Relaxed structures: HfZr4C4N

Films of HfZr4C4N were cut with (001) or (110) faces. Each has the bulk's composition, and bare surfaces. Indices refer to the conventional cell of the ordered crystal (I4/mmm). The in-plane lattice was held at the bulk's, and all atoms relaxed.

The (001) surface of HfZr4C4N (I4/mmm), 11.6 Å film, relaxed in r2SCAN:
10
Lattice="3.3036 0 0 0 3.3036 0 0 0 22.2978" pbc="T T F"
C 0 0 6.526
Zr 1.652 1.652 6.58
Zr 0 0 8.845
C 1.652 1.652 8.857
N 0 0 11.149
Hf 1.652 1.652 11.149
C 1.652 1.652 13.441
Zr 0 0 13.452
Zr 1.652 1.652 15.718
C 0 0 15.772

The (001) surface of HfZr4C4N (I4/mmm), 11.6 Å film, relaxed in PBEsol:
10
Lattice="3.2764 0 0 0 3.2764 0 0 0 22.2978" pbc="T T F"
C 0 0 6.545
Zr 1.638 1.638 6.616
Zr 0 0 8.87
C 1.638 1.638 8.865
N 0 0 11.149
Hf 1.638 1.638 11.149
Zr 0 0 13.428
C 1.638 1.638 13.433
Zr 1.638 1.638 15.682
C 0 0 15.753
